Relaxed structures: Sc6As3PS2

In Sc6As3PS2, one S atom in 6 was replaced by N or Se. All runs used one cell of 36 atoms, in which the atoms and the lattice relaxed.

Sc6As3PS2 (P-1), relaxed in r2SCAN:
{"group": "P-1", "cell": {"a": 3.794, "b": 7.585, "c": 8.483, "alpha": 77.08, "beta": 77.08, "gamma": 89.99}, "sites": [["As", "1a", 0, 0, 0], ["As", "2i", 0.3321, 0.6671, 0.3358], ["P", "1c", 0, 0.5, 0], ["S", "2i", 0.3324, 0.1644, 0.3352], ["Sc", "2i", 0.1639, 0.582, 0.6722], ["Sc", "2i", 0.166, 0.0837, 0.6679], ["Sc", "2i", 0.4999, 0.2565, 0.0003]]}

Sc6As3PS2 (P-1), relaxed in PBEsol:
{"group": "P-1", "cell": {"a": 3.749, "b": 7.492, "c": 8.382, "alpha": 102.94, "beta": 102.92, "gamma": 90.0}, "sites": [["As", "1a", 0, 0, 0], ["As", "2i", 0.3324, 0.667, 0.6648], ["P", "1c", 0, 0.5, 0], ["S", "2i", 0.3326, 0.165, 0.6653], ["Sc", "2i", 0.1641, 0.584, 0.3281], ["Sc", "2i", 0.1668, 0.082, 0.3338], ["Sc", "2i", 0.4992, 0.2563, 0.9983]]}

N substituting for S in Sc6As3PS2 (P-1), 1 in 6, relaxed in r2SCAN:
36
Lattice="-1.7376 -3.7681 7.3286 -6.4752 -1.8865 -7.3289 8.2132 -5.655 -0.0024" pbc="T T T"
S -1.298 -5.644 -6.134
Sc 1.286 -5.655 -5.463
As -4.292 -3.767 -4.896
Sc -1.652 -3.599 -4.435
P 0.86 -7.541 -3.665
Sc 3.442 -7.55 -3.06
Sc -4.789 -5.657 -3.063
As -2.179 -5.604 -2.474
As -2.183 -1.942 -2.4
Sc 0.426 -9.441 -1.878
Sc 0.43 -5.645 -1.885
S 3.048 -5.656 -1.208
S -5.169 -3.777 -1.196
Sc 5.668 -5.657 -0.636
Sc -2.621 -7.342 -0.465
Sc -2.632 -3.965 -0.424
As -0.007 -7.536 -0.006
As -8.145 -5.657 0.017
As -0.007 -3.772 0.001
Sc 2.586 -7.542 0.612
Sc 2.587 -3.767 0.613
Sc -5.339 -5.655 0.672
S 5.17 -7.552 1.215
N -3.056 -5.662 1.17
Sc -0.657 -5.655 1.817
Sc -0.454 -1.884 1.87
As 2.184 -9.431 2.438
As 2.12 -5.652 2.42
Sc -3.403 -3.931 2.946
Sc 4.757 -5.653 3.081
P -0.875 -7.53 3.651
P -0.88 -3.776 3.654
Sc 1.697 -7.531 4.26
As 4.293 -7.531 4.894
Sc -1.303 -5.648 5.449
S 1.312 -5.647 6.125

N substituting for S in Sc6As3PS2 (P-1), 1 in 6, relaxed in PBEsol:
36
Lattice="-1.7226 -3.7229 7.2419 -6.3943 -1.8637 -7.2362 8.1168 -5.5864 -0.0079" pbc="T T T"
S -1.274 -5.574 -6.061
Sc 1.262 -5.583 -5.397
As -4.245 -3.722 -4.833
Sc -1.628 -3.555 -4.399
P 0.849 -7.449 -3.622
Sc 3.399 -7.459 -3.011
Sc -4.733 -5.588 -3.009
As -2.145 -5.525 -2.453
As -2.152 -1.93 -2.361
Sc 0.438 -9.327 -1.854
Sc 0.439 -5.577 -1.86
S 3.014 -5.588 -1.198
S -5.11 -3.733 -1.181
Sc 5.592 -5.592 -0.617
Sc -2.598 -7.26 -0.466
Sc -2.613 -3.913 -0.407
As -0.004 -7.445 -0.006
As -8.04 -5.59 0.029
As -0.005 -3.725 0.001
Sc 2.573 -7.454 0.593
Sc 2.575 -3.718 0.59
Sc -5.278 -5.587 0.656
S 5.11 -7.461 1.206
N -3.014 -5.591 1.17
Sc -0.669 -5.586 1.792
Sc -0.464 -1.865 1.851
As 2.148 -9.317 2.41
As 2.078 -5.582 2.385
Sc -3.367 -3.888 2.91
Sc 4.695 -5.581 3.022
P -0.868 -7.439 3.61
P -0.872 -3.732 3.613
Sc 1.669 -7.439 4.222
As 4.244 -7.441 4.831
Sc -1.277 -5.58 5.387
S 1.29 -5.578 6.045

Se substituting for S in Sc6As3PS2 (P-1), 1 in 6, relaxed in r2SCAN:
36
Lattice="-1.7475 -3.8027 7.4013 -6.5418 -1.9028 -7.4081 8.2892 -5.7053 0.0054" pbc="T T T"
S -1.319 -5.712 -6.184
Sc 1.297 -5.706 -5.501
As -4.342 -3.805 -4.941
Sc -1.707 -3.848 -4.273
P 0.877 -7.607 -3.701
P 0.876 -3.807 -3.698
Sc 3.444 -7.604 -3.096
Sc -4.842 -5.706 -3.097
As -2.203 -5.72 -2.452
As -2.2 -1.886 -2.484
Sc 0.455 -9.506 -1.901
Sc 0.454 -5.709 -1.897
S 3.061 -5.706 -1.216
S -5.226 -3.801 -1.224
Sc -2.594 -3.758 -0.661
Sc -2.599 -7.654 -0.648
Sc 5.669 -5.705 -0.614
As 0.002 -7.609 0.001
As 8.265 -5.705 0
As 0.002 -3.803 -0.001
Sc 2.606 -7.607 0.621
Sc -5.746 -5.706 0.603
Sc 2.606 -3.803 0.619
S 5.225 -7.601 1.215
Se -3.067 -5.705 1.214
Sc -0.396 -5.705 1.913
Sc -0.45 -1.902 1.902
As 2.2 -9.507 2.464
As 2.222 -5.705 2.471
Sc 4.853 -5.705 3.095
Sc -3.45 -3.759 3.115
P -0.869 -3.801 3.703
Sc 1.697 -7.61 4.31
As 4.34 -7.608 4.939
Sc -1.294 -5.705 5.501
S 1.314 -5.707 6.185

Se substituting for S in Sc6As3PS2 (P-1), 1 in 6, relaxed in PBEsol:
36
Lattice="-1.7278 -3.7585 7.3101 -6.4628 -1.8801 -7.3153 8.1899 -5.6375 0.0047" pbc="T T T"
S -1.301 -5.645 -6.1
Sc 1.272 -5.639 -5.435
As -4.293 -3.76 -4.878
Sc -1.685 -3.807 -4.23
P 0.868 -7.517 -3.655
P 0.866 -3.762 -3.652
Sc 3.402 -7.513 -3.043
Sc -4.785 -5.639 -3.043
As -2.168 -1.86 -2.458
As -2.173 -5.656 -2.417
Sc 0.46 -9.393 -1.875
Sc 0.459 -5.642 -1.872
S 3.02 -5.638 -1.206
S -5.166 -3.756 -1.212
Sc -2.587 -7.569 -0.626
Sc 5.582 -5.637 -0.596
Sc -2.58 -3.708 -0.645
As 0 -7.518 0.002
As 8.162 -5.637 -0.003
As 0.001 -3.758 0
Sc 2.59 -7.516 0.602
Sc -5.666 -5.639 0.583
Sc 2.59 -3.759 0.6
S 5.165 -7.51 1.202
Se -3.028 -5.638 1.203
Sc -0.397 -5.638 1.89
Sc -0.455 -1.879 1.876
As 2.169 -9.396 2.434
As 2.194 -5.638 2.443
Sc 4.798 -5.639 3.043
Sc -3.407 -3.71 3.062
P -0.86 -3.756 3.657
Sc 1.675 -7.521 4.272
As 4.292 -7.518 4.877
Sc -1.27 -5.638 5.435
S 1.294 -5.64 6.106
